Relaxed structures: LiZrNiIn

One point defect at a time was put into LiZrNiIn: Ni vacancy; Zr vacancy. The perfect cell has 32 atoms. Its lattice was held, and the atoms relaxed.

LiZrNiIn (F-43m), relaxed in SOGGA (VASP):
{"group": "F-43m", "cell": {"a": 6.254}, "sites": [["In", "4c", 0.25, 0.25, 0.25], ["Li", "4a", 0, 0, 0], ["Ni", "4b", 0, 0, 0.5], ["Zr", "4d", 0.25, 0.25, 0.75]]}

LiZrNiIn (F-43m), relaxed in r2SCAN+rVV10 (our DFT code):
{"group": "F-43m", "cell": {"a": 6.292}, "sites": [["In", "4c", 0.25, 0.25, 0.25], ["Li", "4a", 0, 0, 0], ["Ni", "4b", 0, 0, 0.5], ["Zr", "4d", 0.25, 0.25, 0.75]]}

A neutral Ni vacancy in LiZrNiIn (F-43m), 32-atom cell, relaxed in r2SCAN (our DFT code):
{"group": "F-43m", "cell": {"a": 12.628}, "sites": [["In", "16e", 0.1246, 0.1246, 0.3754], ["In", "16e", 0.1268, 0.1268, 0.8732], ["Li", "4a", 0, 0, 0], ["Li", "4b", 0, 0, 0.5], ["Li", "24g", 0.0039, 0.25, 0.25], ["Ni", "4c", 0.25, 0.25, 0.25], ["Ni", "24f", 0, 0, 0.2509], ["Zr", "16e", 0.124, 0.124, 0.124], ["Zr", "16e", 0.1266, 0.1266, 0.6266]]}

A neutral Ni vacancy in LiZrNiIn (F-43m), 32-atom cell, relaxed in PBEsol (our DFT code):
{"group": "F-43m", "cell": {"a": 12.536}, "sites": [["In", "16e", 0.1245, 0.1245, 0.3755], ["In", "16e", 0.127, 0.127, 0.873], ["Li", "4a", 0, 0, 0], ["Li", "4b", 0, 0, 0.5], ["Li", "24g", 0.0039, 0.25, 0.25], ["Ni", "4c", 0.25, 0.25, 0.25], ["Ni", "24f", 0, 0, 0.2506], ["Zr", "16e", 0.1241, 0.1241, 0.1241], ["Zr", "16e", 0.1267, 0.1267, 0.6267]]}

A neutral Ni vacancy in LiZrNiIn (F-43m), 32-atom cell, relaxed in SOGGA (VASP):
{"group": "F-43m", "cell": {"a": 12.509}, "sites": [["In", "16e", 0.1244, 0.1244, 0.3756], ["In", "16e", 0.1268, 0.1268, 0.8732], ["Li", "4a", 0, 0, 0], ["Li", "4b", 0, 0, 0.5], ["Li", "24g", 0.0041, 0.25, 0.25], ["Ni", "4c", 0.25, 0.25, 0.25], ["Ni", "24f", 0, 0, 0.2506], ["Zr", "16e", 0.1241, 0.1241, 0.1241], ["Zr", "16e", 0.1268, 0.1268, 0.6268]]}

A neutral Ni vacancy in LiZrNiIn (F-43m), 32-atom cell, relaxed in r2SCAN+rVV10 (our DFT code):
{"group": "F-43m", "cell": {"a": 12.584}, "sites": [["In", "16e", 0.1245, 0.1245, 0.3755], ["In", "16e", 0.1268, 0.1268, 0.8732], ["Li", "4a", 0, 0, 0], ["Li", "4b", 0, 0, 0.5], ["Li", "24g", 0.004, 0.25, 0.25], ["Ni", "4c", 0.25, 0.25, 0.25], ["Ni", "24f", 0, 0, 0.2508], ["Zr", "16e", 0.1241, 0.1241, 0.1241], ["Zr", "16e", 0.1267, 0.1267, 0.6267]]}

A neutral Zr vacancy in LiZrNiIn (F-43m), 32-atom cell, relaxed in r2SCAN (our DFT code):
{"group": "F-43m", "cell": {"a": 12.628}, "sites": [["In", "4a", 0, 0, 0], ["In", "4b", 0, 0, 0.5], ["In", "24g", 0.0053, 0.25, 0.25], ["Li", "16e", 0.1226, 0.1226, 0.1226], ["Li", "16e", 0.17, 0.17, 0.67], ["Ni", "16e", 0.1214, 0.1214, 0.8786], ["Ni", "16e", 0.1252, 0.1252, 0.3748], ["Zr", "4c", 0.25, 0.25, 0.25], ["Zr", "24f", 0, 0, 0.2607]]}

A neutral Zr vacancy in LiZrNiIn (F-43m), 32-atom cell, relaxed in PBEsol (our DFT code):
{"group": "F-43m", "cell": {"a": 12.536}, "sites": [["In", "4a", 0, 0, 0], ["In", "4b", 0, 0, 0.5], ["In", "24g", 0.0051, 0.25, 0.25], ["Li", "16e", 0.1225, 0.1225, 0.1225], ["Li", "16e", 0.1698, 0.1698, 0.6698], ["Ni", "16e", 0.1214, 0.1214, 0.8786], ["Ni", "16e", 0.1255, 0.1255, 0.3745], ["Zr", "4c", 0.25, 0.25, 0.25], ["Zr", "24f", 0, 0, 0.2603]]}

A neutral Zr vacancy in LiZrNiIn (F-43m), 32-atom cell, relaxed in SOGGA (VASP):
{"group": "F-43m", "cell": {"a": 12.509}, "sites": [["In", "4a", 0, 0, 0], ["In", "4b", 0, 0, 0.5], ["In", "24g", 0.0052, 0.25, 0.25], ["Li", "16e", 0.1225, 0.1225, 0.1225], ["Li", "16e", 0.1696, 0.1696, 0.6696], ["Ni", "16e", 0.1215, 0.1215, 0.8785], ["Ni", "16e", 0.1256, 0.1256, 0.3744], ["Zr", "4c", 0.25, 0.25, 0.25], ["Zr", "24f", 0, 0, 0.2602]]}

A neutral Zr vacancy in LiZrNiIn (F-43m), 32-atom cell, relaxed in r2SCAN+rVV10 (our DFT code):
{"group": "F-43m", "cell": {"a": 12.584}, "sites": [["In", "4a", 0, 0, 0], ["In", "4b", 0, 0, 0.5], ["In", "24g", 0.0051, 0.25, 0.25], ["Li", "16e", 0.1226, 0.1226, 0.1226], ["Li", "16e", 0.1701, 0.1701, 0.6701], ["Ni", "16e", 0.1215, 0.1215, 0.8785], ["Ni", "16e", 0.1253, 0.1253, 0.3747], ["Zr", "4c", 0.25, 0.25, 0.25], ["Zr", "24f", 0, 0, 0.2605]]}
